Relaxed structures: Na3MgHP2O8

In Na3MgHP2O8, one P atom in 6 was replaced by Si or Ge. All runs used one cell of 45 atoms, in which the atoms and the lattice relaxed.

Na3MgHP2O8 (P-1), relaxed in HSE06:
{"group": "P-1", "cell": {"a": 5.171, "b": 5.22, "c": 6.833, "alpha": 90.44, "beta": 91.9, "gamma": 117.2}, "sites": [["H", "1c", 0, 0.5, 0], ["Mg", "1b", 0, 0, 0.5], ["Na", "1a", 0, 0, 0], ["Na", "2i", 0.3387, 0.7029, 0.7128], ["O", "2i", 0.2128, 0.3203, 0.2905], ["O", "2i", 0.2131, 0.7823, 0.3997], ["O", "2i", 0.2393, 0.6833, 0.0446], ["O", "2i", 0.3303, 0.2064, 0.7265], ["P", "2i", 0.337, 0.6452, 0.2576]]}

Na3MgHP2O8 (P-1), relaxed in r2SCAN+rVV10:
{"group": "P-1", "cell": {"a": 5.124, "b": 5.172, "c": 6.777, "alpha": 90.42, "beta": 91.64, "gamma": 117.13}, "sites": [["H", "1c", 0, 0.5, 0], ["Mg", "1b", 0, 0, 0.5], ["Na", "1a", 0, 0, 0], ["Na", "2i", 0.3375, 0.7037, 0.7132], ["O", "2i", 0.2108, 0.316, 0.2875], ["O", "2i", 0.2161, 0.7835, 0.4015], ["O", "2i", 0.2422, 0.6881, 0.0419], ["O", "2i", 0.3246, 0.2088, 0.7284], ["P", "2i", 0.3395, 0.645, 0.2562]]}

Na3MgHP2O8 (P-1), relaxed in HSEsol:
{"group": "P-1", "cell": {"a": 5.128, "b": 5.178, "c": 6.771, "alpha": 90.36, "beta": 91.82, "gamma": 117.21}, "sites": [["H", "1c", 0, 0.5, 0], ["Mg", "1b", 0, 0, 0.5], ["Na", "1a", 0, 0, 0], ["Na", "2i", 0.3389, 0.7035, 0.7127], ["O", "2i", 0.2117, 0.3187, 0.2897], ["O", "2i", 0.2149, 0.7836, 0.4006], ["O", "2i", 0.2407, 0.6855, 0.0434], ["O", "2i", 0.3274, 0.2071, 0.727], ["P", "2i", 0.3383, 0.6455, 0.2572]]}

Si substituting for P in Na3MgHP2O8 (P-1), 1 in 6, spin-polarized, relaxed in HSE06:
45
Lattice="-2.5996 -4.5538 -6.881 2.1997 -4.8073 6.8576 -5.3464 -0.1747 6.8674" pbc="T T T"
Mg -2.684 -4.632 -3.456
O -3.056 -6.169 -2.01
O -1.556 -3.63 -1.868
O -4.757 -3.258 -0.359
H -1.497 -6.881 -0.016
Na -2.836 -4.719 -0.046
O -0.853 -6.13 0.225
P -5.383 -6.421 1.747
Si -0.184 -6.433 1.697
P -2.629 -1.757 1.823
Na -2.918 -8.136 1.882
O -4.013 -5.731 1.904
Na -5.294 -3.532 1.889
O -1.27 -1.071 1.882
O -0.111 -7.997 1.953
O -2.511 -3.273 1.99
Na -0.057 -3.223 1.983
O -6.382 -5.834 2.747
O -1.185 -5.755 2.837
O -3.612 -1.136 2.794
Mg -2.92 -4.732 3.473
O -2.142 -8.422 4.052
O -4.572 -3.777 4.083
O 0.6 -3.769 4.096
O -4.492 -8.472 4.938
O -3.215 -6.286 4.867
Na -5.619 -6.245 4.852
O -1.767 -3.775 4.936
O -5.62 -1.62 4.886
Na -0.423 -6.102 4.975
Na -2.815 -1.432 4.962
P -3.107 -7.814 5.068
P -5.537 -3.137 5.058
P -0.371 -3.141 5.099
O -4.955 -3.374 6.526
O 0.147 -3.422 6.522
Na -5.733 -9.509 6.838
H -4.27 -2.622 6.79
H -1.682 -7.083 6.917
Na -2.928 -4.784 6.857
O -1.004 -6.318 7.215
O -3.334 -1.631 7.2
O -4.219 -5.73 8.771
O -2.648 -3.385 8.85
Mg -3.051 -4.876 10.298

Si substituting for P in Na3MgHP2O8 (P-1), 1 in 6, spin-polarized, relaxed in PBEsol:
45
Lattice="-2.5959 -4.5155 -6.8507 2.2278 -4.8031 6.8396 -5.3725 -0.1636 6.8436" pbc="T T T"
Mg -2.685 -4.605 -3.426
O -3.045 -6.109 -1.987
O -1.544 -3.642 -1.858
O -2.428 -7.903 -0.308
O -4.788 -3.208 -0.304
Na -0.402 -9.3 -0.002
H -1.44 -6.853 -0.022
Na -2.756 -4.695 -0.004
H -4.045 -2.392 -0.027
O -0.75 -6.102 0.19
P -5.406 -6.359 1.735
Si -0.189 -6.35 1.737
P -2.648 -1.702 1.746
Na -2.873 -7.992 1.928
O -4.039 -5.649 1.868
O -1.255 -1.048 1.873
O -0.102 -7.949 1.997
Na -5.304 -3.372 1.974
Na -0.137 -3.282 2.005
O -2.547 -3.234 1.964
O -6.414 -5.76 2.729
O -1.254 -5.689 2.764
O -3.618 -1.076 2.759
Mg -2.88 -4.724 3.424
O -2.119 -8.43 4.09
O -4.54 -3.768 4.117
O 0.676 -3.733 4.106
O -3.223 -6.266 4.845
Na -5.609 -6.182 4.826
Na -0.423 -6.111 4.881
O -1.731 -3.78 4.919
O -5.635 -1.603 4.876
Na -2.828 -1.504 4.887
O -4.489 -8.474 4.97
P -3.114 -7.792 5.06
P -5.54 -3.129 5.084
P -0.335 -3.127 5.099
O -4.986 -3.354 6.562
H -4.241 -2.553 6.823
Na -2.916 -4.798 6.857
O -0.98 -6.271 7.14
O -3.364 -1.636 7.136
O -4.132 -5.772 8.745
O -2.651 -3.363 8.837
Mg -3.045 -4.885 10.267

Si substituting for P in Na3MgHP2O8 (P-1), 1 in 6, spin-polarized, relaxed in r2SCAN:
45
Lattice="-2.5991 -4.5265 -6.8485 2.204 -4.7862 6.8286 -5.3167 -0.1748 6.8249" pbc="T T T"
Mg -2.686 -4.617 -3.421
O -3.031 -6.13 -1.989
O -1.572 -3.615 -1.852
O -4.754 -3.241 -0.329
Na -0.401 -9.29 -0.023
H -1.46 -6.834 -0.028
Na -2.812 -4.694 -0.038
O -0.805 -6.086 0.198
P -5.363 -6.379 1.718
Si -0.187 -6.364 1.703
P -2.61 -1.735 1.786
Na -2.881 -8.044 1.897
O -3.987 -5.698 1.873
Na -5.263 -3.461 1.9
O -1.24 -1.064 1.859
O -0.14 -7.941 1.975
O -2.509 -3.256 1.958
Na -0.08 -3.23 1.979
O -6.357 -5.778 2.718
O -1.195 -5.682 2.789
O -3.585 -1.112 2.769
Mg -2.88 -4.722 3.435
O -2.145 -8.435 4.056
O -4.546 -3.78 4.066
O 0.603 -3.768 4.075
O -3.183 -6.263 4.837
Na -5.579 -6.199 4.809
O -4.496 -8.429 4.936
Na -0.431 -6.081 4.904
O -1.767 -3.749 4.924
O -5.586 -1.612 4.861
Na -2.797 -1.448 4.916
P -5.514 -3.131 5.038
P -3.099 -7.791 5.062
P -0.36 -3.133 5.088
O -4.939 -3.374 6.512
O 0.162 -3.417 6.511
Na -2.901 -4.77 6.815
H -4.244 -2.612 6.764
H -1.675 -7.052 6.869
O -0.979 -6.273 7.15
O -3.313 -1.617 7.135
O -4.113 -5.762 8.699
O -2.636 -3.372 8.801
Mg -3.018 -4.863 10.25

Ge substituting for P in Na3MgHP2O8 (P-1), 1 in 6, spin-polarized, relaxed in HSE06:
45
Lattice="-2.5961 -4.5469 -6.8772 2.1908 -4.8452 6.8858 -5.3983 -0.1998 6.9029" pbc="T T T"
Mg -2.699 -4.671 -3.463
O -3.027 -6.212 -2.021
O -1.564 -3.622 -1.847
O -4.824 -3.257 -0.361
H -1.546 -6.856 -0.006
Na -2.839 -4.678 0.003
O -0.977 -6.054 0.236
Ge -0.13 -6.432 1.74
Na -2.903 -8.27 1.84
P -5.395 -6.441 1.802
P -2.666 -1.769 1.834
O -1.279 -1.103 1.903
O -0.126 -8.124 1.971
O -4.052 -5.7 1.95
Na -5.31 -3.488 1.962
O -2.528 -3.294 2.035
Na -0.056 -3.128 1.967
O -6.422 -5.903 2.803
O -3.581 -1.152 2.884
O -1.197 -5.751 3.057
Mg -2.971 -4.71 3.518
O 0.486 -3.887 4.017
O -2.182 -8.437 4.083
O -4.635 -3.804 4.135
O -3.291 -6.311 4.905
Na -5.686 -6.194 4.928
O -5.671 -1.638 4.927
O -4.549 -8.511 4.982
P -3.184 -7.83 5.048
O -1.823 -3.767 5
Na -2.826 -1.506 5.003
P -5.595 -3.153 5.109
P -0.394 -3.194 5.079
Na -0.404 -6.108 5.18
O 0.199 -3.501 6.467
O -5.003 -3.392 6.573
H -4.296 -2.657 6.831
H -1.982 -7.342 6.852
Na -2.905 -4.829 6.937
Na -5.378 -0.216 6.906
O -3.357 -1.671 7.248
O -1.08 -6.366 7.314
O -4.05 -5.812 8.738
O -2.609 -3.406 8.903
Mg -3.074 -4.95 10.306

Ge substituting for P in Na3MgHP2O8 (P-1), 1 in 6, spin-polarized, relaxed in PBEsol:
45
Lattice="-2.5999 -4.5484 -6.8811 2.2252 -4.8219 6.8615 -5.3947 -0.1612 6.8769" pbc="T T T"
Mg -2.692 -4.654 -3.446
O -3.047 -6.154 -2.005
O -1.567 -3.631 -1.879
O -4.786 -3.235 -0.326
H -1.491 -6.857 -0.065
Na -2.791 -4.694 -0.02
H -4.087 -2.421 -0.028
O -0.849 -6.063 0.113
Ge -0.162 -6.389 1.732
P -5.424 -6.405 1.754
P -2.666 -1.718 1.773
Na -2.868 -8.072 1.911
O -0.078 -8.116 1.94
O -4.072 -5.662 1.888
O -1.255 -1.097 1.886
Na -5.309 -3.412 1.964
O -2.593 -3.253 1.984
Na -0.154 -3.284 2.012
O -6.442 -5.845 2.761
O -3.592 -1.068 2.813
O -1.261 -5.674 2.879
Mg -2.911 -4.73 3.458
O -2.135 -8.463 4.085
O -4.584 -3.796 4.138
O 0.63 -3.778 4.105
Na -5.609 -6.197 4.838
O -3.242 -6.298 4.868
O -5.648 -1.608 4.894
Na -2.836 -1.501 4.942
O -4.503 -8.511 4.984
Na -0.425 -6.118 4.958
O -1.774 -3.759 4.951
P -3.127 -7.825 5.061
P -5.576 -3.136 5.099
P -0.358 -3.143 5.11
O 0.157 -3.421 6.546
O -5.027 -3.364 6.584
Na -2.897 -4.792 6.881
Na 2.195 -4.826 6.86
H -4.286 -2.583 6.852
O -1.014 -6.292 7.2
O -3.385 -1.658 7.189
O -4.003 -5.783 8.73
O -2.62 -3.371 8.887
Mg -3.049 -4.896 10.31

Ge substituting for P in Na3MgHP2O8 (P-1), 1 in 6, spin-polarized, relaxed in r2SCAN:
45
Lattice="-2.5803 -4.516 -6.8467 2.1807 -4.8329 6.8675 -5.3581 -0.2064 6.8747" pbc="T T T"
Mg -2.68 -4.642 -3.444
O -2.98 -6.184 -2.004
O -1.567 -3.603 -1.835
O -4.814 -3.245 -0.326
H -1.503 -6.802 0.004
Na -2.827 -4.649 0.009
O -0.949 -5.995 0.241
P -5.347 -6.421 1.8
Ge -0.13 -6.375 1.777
P -2.638 -1.755 1.815
Na -2.849 -8.195 1.861
O -3.981 -5.713 1.939
Na -5.29 -3.458 1.95
Na -0.091 -3.171 1.928
O -1.238 -1.113 1.875
O -0.17 -8.08 1.981
O -2.529 -3.283 2.005
O -6.359 -5.863 2.808
O -3.526 -1.126 2.882
O -1.125 -5.615 3.055
Mg -2.92 -4.704 3.49
O 0.418 -3.923 3.978
O -2.176 -8.439 4.107
O -4.601 -3.803 4.101
O -3.253 -6.28 4.908
Na -5.627 -6.135 4.93
O -5.62 -1.628 4.91
O -4.557 -8.461 4.982
O -1.86 -3.721 5.018
Na -2.813 -1.476 4.991
P -3.175 -7.804 5.061
Na -0.434 -6.16 5.131
P -0.42 -3.194 5.081
P -5.548 -3.148 5.085
O 0.216 -3.526 6.439
O -4.948 -3.399 6.548
H -4.242 -2.648 6.809
H -1.972 -7.299 6.864
Na -2.896 -4.827 6.903
Na -5.349 -0.23 6.886
O -3.325 -1.656 7.215
O -1.073 -6.326 7.279
O -3.947 -5.865 8.697
O -2.608 -3.423 8.862
Mg -3.034 -4.964 10.262

Ge substituting for P in Na3MgHP2O8 (P-1), 1 in 6, spin-polarized, relaxed in r2SCAN+rVV10:
45
Lattice="-2.5707 -4.4957 -6.8193 2.17 -4.8142 6.8432 -5.3264 -0.2098 6.8456" pbc="T T T"
Mg -2.669 -4.622 -3.428
O -2.965 -6.152 -1.987
O -1.574 -3.583 -1.821
O -4.791 -3.235 -0.318
H -1.506 -6.773 0.007
Na -2.823 -4.63 0.004
O -0.956 -5.962 0.242
P -5.312 -6.401 1.793
Ge -0.129 -6.348 1.771
P -2.618 -1.751 1.806
Na -2.828 -8.159 1.857
O -3.941 -5.704 1.928
Na -5.266 -3.449 1.934
Na -0.085 -3.175 1.907
O -1.217 -1.112 1.859
O -0.176 -8.052 1.973
O -2.511 -3.28 1.986
O -6.318 -5.841 2.804
O -3.5 -1.126 2.878
O -1.111 -5.585 3.053
Mg -2.904 -4.688 3.473
O 0.411 -3.911 3.957
O -2.171 -8.41 4.091
O -4.585 -3.792 4.068
O -3.235 -6.248 4.894
Na -5.6 -6.108 4.918
O -5.588 -1.617 4.895
O -4.55 -8.421 4.969
P -3.164 -7.772 5.048
O -1.865 -3.701 5.002
Na -2.797 -1.46 4.975
Na -0.437 -6.142 5.115
P -0.423 -3.182 5.065
P -5.52 -3.137 5.064
O 0.215 -3.523 6.419
O -4.909 -3.396 6.519
H -1.955 -7.26 6.85
H -4.204 -2.635 6.783
Na -2.882 -4.808 6.872
Na -5.315 -0.233 6.855
O -1.071 -6.297 7.248
O -3.303 -1.646 7.182
O -3.91 -5.853 8.656
O -2.593 -3.423 8.821
Mg -3.016 -4.948 10.225

Ge substituting for P in Na3MgHP2O8 (P-1), 1 in 6, spin-polarized, relaxed in HSEsol:
45
Lattice="-2.5473 -4.4808 -6.7871 2.167 -4.8288 6.8247 -5.3564 -0.2068 6.8415" pbc="T T T"
Mg -2.651 -4.605 -3.408
O -2.942 -6.175 -2.007
O -1.543 -3.592 -1.812
O -4.798 -3.211 -0.309
H -1.511 -6.793 0.022
Na -2.811 -4.616 0.023
Na -7.889 -4.699 0.063
O -0.971 -5.975 0.278
P -5.315 -6.388 1.819
Ge -0.117 -6.342 1.78
P -2.633 -1.745 1.819
Na -2.824 -8.167 1.863
Na -0.085 -3.125 1.914
O -1.246 -1.095 1.865
O -0.167 -8.033 1.996
O -3.963 -5.674 1.95
Na -5.285 -3.428 1.958
O -2.513 -3.263 2.011
O -6.334 -5.834 2.81
O -3.521 -1.123 2.878
O -1.096 -5.564 3.071
Mg -2.92 -4.678 3.49
O 0.381 -3.962 3.928
O -2.161 -8.411 4.103
O -4.589 -3.783 4.09
O -3.247 -6.264 4.876
Na -5.619 -6.105 4.934
O -5.617 -1.623 4.885
O -4.538 -8.432 4.963
P -3.164 -7.778 5.045
O -1.863 -3.718 5.004
P -0.424 -3.209 5.031
Na -2.795 -1.481 4.961
Na -0.423 -6.172 5.12
P -5.53 -3.133 5.074
O 0.229 -3.524 6.377
O -4.931 -3.369 6.52
H -1.962 -7.257 6.847
H -4.205 -2.611 6.789
Na -2.899 -4.812 6.877
O -1.085 -6.321 7.247
O -3.323 -1.67 7.176
O -3.938 -5.849 8.645
O -2.604 -3.415 8.822
Mg -3.038 -4.96 10.206
